Relaxed structures: Sb8Te3

The amount of Nb in Sb8Te3 was varied, by putting it in place of one Sb atom (site 2 of 4) in cells of 33 and 11 atoms. In each cell the atoms and the lattice relaxed.

Sb8Te3 (R-3m), relaxed in r2SCAN+D3(BJ):
{"group": "R-3m", "cell": {"a": 4.31, "c": 64.532}, "sites": [["Sb", "6c", 0, 0, 0.0957], ["Sb", "6c", 0, 0, 0.1783], ["Sb", "6c", 0, 0, 0.3636], ["Sb", "6c", 0, 0, 0.4525], ["Te", "3a", 0, 0, 0], ["Te", "6c", 0, 0, 0.277]]}

Sb8Te3 (R-3m), relaxed in rVV10:
{"group": "R-3m", "cell": {"a": 4.41, "c": 65.707}, "sites": [["Sb", "6c", 0, 0, 0.0949], ["Sb", "6c", 0, 0, 0.1783], ["Sb", "6c", 0, 0, 0.3638], ["Sb", "6c", 0, 0, 0.4517], ["Te", "3a", 0, 0, 0], ["Te", "6c", 0, 0, 0.2769]]}

Sb8Te3 (R-3m), relaxed in HSE06+D3(BJ):
{"group": "R-3m", "cell": {"a": 4.244, "c": 62.157}, "sites": [["Sb", "6c", 0, 0, 0.0952], ["Sb", "6c", 0, 0, 0.1788], ["Sb", "6c", 0, 0, 0.3642], ["Sb", "6c", 0, 0, 0.4528], ["Te", "3a", 0, 0, 0], ["Te", "6c", 0, 0, 0.2756]]}

Nb substituting for Sb (site 2 of 4) in Sb8Te3 (R-3m), 4.17% Nb, relaxed in r2SCAN+D3(BJ):
33
Lattice="-0.0035 -7.4755 0.0015 6.4687 -3.7347 0.0029 -2.1497 1.2412 20.8839" pbc="T T T"
Sb -0.004 -4.983 1.926
Sb 4.307 -4.976 1.915
Sb 2.149 -1.244 1.913
Te 2.132 -6.216 3.609
Te 0.004 -2.473 3.609
Te 4.298 -2.504 3.61
Sb 4.307 -7.472 6.115
Sb 2.159 -3.735 6.116
Sb 0.001 -0.004 6.114
Sb 2.161 -8.713 7.644
Sb -0.017 -4.975 7.642
Sb 4.309 -4.992 7.644
Sb 4.34 -9.427 10.113
Sb 2.64 -6.509 10.116
Sb -0.451 -2.788 10.11
Sb 0.011 -7.474 11.039
Sb 2.161 -3.75 11.039
Nb 4.338 -7.489 12.318
Sb 0.295 -5.155 12.924
Sb 4.343 -4.699 13.005
Sb 1.927 -1.414 13.004
Sb 4.314 -9.587 14.561
Sb 2.432 -6.389 14.562
Sb -0.326 -2.686 14.558
Te 4.314 -7.475 17.227
Te 2.159 -3.736 17.18
Te 0.001 -0.004 17.179
Sb 0.038 -5.007 18.896
Sb 4.302 -4.938 18.897
Sb 2.113 -1.259 18.896
Te 4.309 -9.954 20.842
Te 2.162 -6.233 20.826
Te -0.011 -2.497 20.839

Nb substituting for Sb (site 2 of 4) in Sb8Te3 (R-3m), 4.17% Nb, relaxed in rVV10:
33
Lattice="-0.0074 -7.67 0.0048 6.6314 -3.8286 0.0097 -2.1875 1.263 21.1388" pbc="T T T"
Sb 2.197 -1.272 1.949
Sb -0.012 -5.109 1.96
Sb 4.408 -5.1 1.954
Te 2.172 -6.37 3.659
Te 4.393 -2.563 3.663
Te -0.007 -2.528 3.658
Sb 4.4 -7.656 6.138
Sb 2.216 -3.825 6.163
Sb -0.003 -0.012 6.158
Sb 2.211 -8.931 7.708
Sb -0.039 -5.094 7.692
Sb 4.409 -5.123 7.708
Sb 4.487 -9.666 10.25
Sb -0.447 -2.899 10.24
Sb 2.732 -6.694 10.27
Sb 0.025 -7.668 11.163
Sb 2.222 -3.862 11.163
Nb 4.482 -7.704 12.514
Sb 0.317 -5.299 13.067
Sb 4.497 -4.887 13.239
Sb 2.057 -1.455 13.234
Sb 4.447 -9.83 14.819
Sb 2.468 -6.541 14.808
Sb -0.326 -2.782 14.81
Te 4.425 -7.671 17.437
Te 2.226 -3.839 17.364
Te 0.015 -0.013 17.359
Sb 0.056 -5.149 19.109
Sb 4.415 -5.055 19.118
Sb 2.162 -1.3 19.113
Te 4.422 -10.211 21.097
Te 2.223 -6.4 21.071
Te -0.008 -2.57 21.088

Nb substituting for Sb (site 2 of 4) in Sb8Te3 (R-3m), 4.17% Nb, relaxed in HSE06+D3(BJ):
33
Lattice="-0.0029 -7.3511 0.0004 6.3619 -3.6731 0.0007 -2.1193 1.2236 20.109" pbc="T T T"
Sb -0.002 -4.9 1.895
Sb 4.239 -4.896 1.873
Sb 2.117 -1.224 1.872
Te 2.107 -6.118 3.565
Te 4.23 -2.463 3.566
Te 0.006 -2.433 3.566
Sb 4.239 -7.349 5.886
Sb 2.121 -3.674 5.874
Sb 0.001 -0.002 5.873
Sb 0.003 -4.904 7.407
Sb 4.24 -4.891 7.407
Sb 2.113 -1.228 7.406
Sb 4.252 -9.27 9.7
Sb 2.588 -6.396 9.695
Sb -0.453 -2.727 9.699
Sb 0.005 -7.348 10.584
Sb 2.121 -3.683 10.584
Nb 4.253 -7.357 11.872
Sb 0.284 -5.066 12.457
Sb 4.258 -4.598 12.498
Sb 1.869 -1.39 12.498
Sb 4.236 -9.456 14.076
Sb 2.389 -6.281 14.074
Sb -0.299 -2.62 14.075
Te 2.12 -3.669 16.411
Te -0.005 -0.003 16.41
Te 4.241 -7.351 16.54
Sb 0.056 -4.934 18.149
Sb 4.231 -4.832 18.151
Sb 2.058 -1.25 18.151
Te 2.135 -6.134 20.05
Te 4.236 -9.775 20.06
Te -0.024 -2.46 20.059

Nb substituting for Sb (site 2 of 4) in Sb8Te3 (R-3m), 12.5% Nb, relaxed in r2SCAN+D3(BJ):
11
Lattice="1.9976 -3.4605 0.0005 -1.9981 -3.4607 0 -0.0051 2.3101 -22.9335" pbc="T T T"
Sb -0.006 -2.304 -20.892
Te -0.006 0.003 -19.021
Sb -0.005 -4.612 -16.157
Sb -0.005 -2.304 -14.494
Sb -0.001 0.001 -11.935
Nb -0.002 -4.613 -10.315
Sb -0.001 -2.307 -8.562
Sb -0.001 0 -6.429
Te -0.001 -4.614 -4.438
Sb -0.001 -2.307 -2.237
Te 0 0 -0.185

Nb substituting for Sb (site 2 of 4) in Sb8Te3 (R-3m), 12.5% Nb, relaxed in rVV10:
11
Lattice="2.0514 -3.5534 -0.0001 -2.0516 -3.5535 0 -0.0021 2.3702 -23.2831" pbc="T T T"
Sb -0.002 -2.368 -21.15
Te -0.002 0.001 -19.253
Sb -0.002 -4.737 -16.465
Sb -0.002 -2.368 -14.78
Sb -0.001 0.001 -12.101
Nb -0.001 -4.737 -10.495
Sb -0.001 -2.369 -8.743
Sb -0.001 0 -6.519
Te -0.001 -4.738 -4.51
Sb 0 -2.369 -2.234
Te 0 0 -0.165

Nb substituting for Sb (site 2 of 4) in Sb8Te3 (R-3m), 12.5% Nb, relaxed in HSE06+D3(BJ):
11
Lattice="1.9392 -3.3588 0 -1.9392 -3.3588 0 -0.0023 2.2405 -22.457" pbc="T T T"
Sb -0.002 -2.238 -20.348
Te -0.002 0.001 -18.448
Sb -0.002 -4.477 -15.92
Sb -0.002 -2.238 -14.217
Sb -0.001 0.001 -11.842
Nb -0.001 -4.478 -10.176
Sb -0.001 -2.239 -8.44
Sb 0 0 -6.321
Te 0 -4.478 -4.356
Sb 0 -2.239 -2.13
Te 0 0 -0.087
